Relaxed structures: YAsTe

One point defect at a time was put into YAsTe: Y vacancy; As-on-Te antisite; Y-on-Te antisite. The perfect cell has 48 atoms. Its lattice was held, and the atoms relaxed.

A neutral Y vacancy in YAsTe (P4/nmm), 48-atom cell, relaxed in r2SCAN:
{"group": "I4mm", "cell": {"a": 11.497, "c": 18.35}, "sites": [["As", "8c", 0.1105, 0.1105, 0.121], ["As", "8c", 0.1367, 0.1367, 0.6239], ["As", "16e", 0.113, 0.3583, 0.6267], ["Te", "2a", 0, 0, 0.3134], ["Te", "2a", 0, 0, 0.8105], ["Te", "4b", 0, 0.5, 0.3097], ["Te", "8c", 0.2485, 0.2485, 0.3121], ["Te", "8d", 0, 0.2491, 0.9411], ["Te", "8d", 0, 0.2493, 0.4373], ["Y", "2a", 0, 0, 0.5012], ["Y", "4b", 0, 0.5, 0.4974], ["Y", "8c", 0.2464, 0.2464, 0.996], ["Y", "8d", 0, 0.2476, 0.7566], ["Y", "8d", 0, 0.248, 0.2494]]}

A neutral Y vacancy in YAsTe (P4/nmm), 48-atom cell, relaxed in PBEsol:
{"group": "I4mm", "cell": {"a": 11.364, "c": 17.887}, "sites": [["As", "8c", 0.117, 0.117, 0.1212], ["As", "8c", 0.1306, 0.1306, 0.6252], ["As", "16e", 0.1186, 0.3684, 0.6256], ["Te", "2a", 0, 0, 0.3132], ["Te", "2a", 0, 0, 0.8118], ["Te", "4b", 0, 0.5, 0.3128], ["Te", "8c", 0.2493, 0.2493, 0.3137], ["Te", "8d", 0, 0.2449, 0.9408], ["Te", "8d", 0, 0.2496, 0.4357], ["Y", "2a", 0, 0, 0.4999], ["Y", "4b", 0, 0.5, 0.4972], ["Y", "8c", 0.2477, 0.2477, 0.9976], ["Y", "8d", 0, 0.2486, 0.2495], ["Y", "8d", 0, 0.2489, 0.7545]]}

A neutral As-on-Te antisite in YAsTe (P4/nmm), 48-atom cell, relaxed in r2SCAN (doubtful: the result may have an error that comes from the set-up or the analysis):
{"group": "I4mm", "cell": {"a": 11.497, "c": 18.35}, "sites": [["As", "2a", 0, 0, 0.7936], ["As", "8c", 0.1141, 0.1141, 0.1243], ["As", "8c", 0.1364, 0.1364, 0.6249], ["As", "16e", 0.1147, 0.3612, 0.6262], ["Te", "2a", 0, 0, 0.3128], ["Te", "4b", 0, 0.5, 0.3121], ["Te", "8c", 0.2483, 0.2483, 0.3125], ["Te", "8d", 0, 0.2477, 0.9376], ["Te", "8d", 0, 0.2484, 0.4383], ["Y", "2a", 0, 0, 0.5036], ["Y", "2a", 0, 0, 0.9958], ["Y", "4b", 0, 0.5, 0.4976], ["Y", "8c", 0.2492, 0.2492, 0.9966], ["Y", "8d", 0, 0.2431, 0.7566], ["Y", "8d", 0, 0.2511, 0.2506]]}

A neutral As-on-Te antisite in YAsTe (P4/nmm), 48-atom cell, relaxed in PBEsol (doubtful: the result may have an error that comes from the set-up or the analysis):
{"group": "I4mm", "cell": {"a": 11.364, "c": 17.887}, "sites": [["As", "2a", 0, 0, 0.7943], ["As", "8c", 0.1196, 0.1196, 0.1251], ["As", "8c", 0.129, 0.129, 0.6257], ["As", "16e", 0.1191, 0.3705, 0.6254], ["Te", "2a", 0, 0, 0.3142], ["Te", "4b", 0, 0.5, 0.3144], ["Te", "8c", 0.2492, 0.2492, 0.3141], ["Te", "8d", 0, 0.2467, 0.9357], ["Te", "8d", 0, 0.2491, 0.4368], ["Y", "2a", 0, 0, 0.5006], ["Y", "2a", 0, 0, 0.9971], ["Y", "4b", 0, 0.5, 0.4971], ["Y", "8c", 0.2494, 0.2494, 0.9982], ["Y", "8d", 0, 0.2446, 0.7548], ["Y", "8d", 0, 0.2509, 0.2516]]}

A neutral Y-on-Te antisite in YAsTe (P4/nmm), 48-atom cell, relaxed in r2SCAN (doubtful: the result may have an error that comes from the set-up or the analysis):
{"group": "I4mm", "cell": {"a": 11.497, "c": 18.35}, "sites": [["As", "8c", 0.1149, 0.1149, 0.6204], ["As", "8c", 0.1402, 0.1402, 0.1297], ["As", "16e", 0.1145, 0.3662, 0.1228], ["Te", "2a", 0, 0, 0.3105], ["Te", "4b", 0, 0.5, 0.312], ["Te", "8c", 0.2419, 0.2419, 0.8103], ["Te", "8d", 0, 0.2375, 0.9394], ["Te", "8d", 0, 0.2522, 0.4349], ["Y", "2a", 0, 0, 0.0345], ["Y", "2a", 0, 0, 0.4916], ["Y", "2a", 0, 0, 0.8659], ["Y", "4b", 0, 0.5, 0.4947], ["Y", "8c", 0.2475, 0.2475, 0.4976], ["Y", "8d", 0, 0.2508, 0.2539], ["Y", "8d", 0, 0.258, 0.7394]]}

A neutral Y-on-Te antisite in YAsTe (P4/nmm), 48-atom cell, relaxed in PBEsol (doubtful: the result may have an error that comes from the set-up or the analysis):
{"group": "I4mm", "cell": {"a": 11.364, "c": 17.887}, "sites": [["As", "8c", 0.1178, 0.1178, 0.6219], ["As", "8c", 0.1371, 0.1371, 0.1293], ["As", "16e", 0.1176, 0.3691, 0.1226], ["Te", "2a", 0, 0, 0.312], ["Te", "4b", 0, 0.5, 0.3138], ["Te", "8c", 0.2442, 0.2442, 0.8129], ["Te", "8d", 0, 0.2395, 0.9358], ["Te", "8d", 0, 0.2513, 0.4336], ["Y", "2a", 0, 0, 0.0285], ["Y", "2a", 0, 0, 0.4931], ["Y", "2a", 0, 0, 0.8611], ["Y", "4b", 0, 0.5, 0.4946], ["Y", "8c", 0.2477, 0.2477, 0.4969], ["Y", "8d", 0, 0.2505, 0.2533], ["Y", "8d", 0, 0.2578, 0.7432]]}
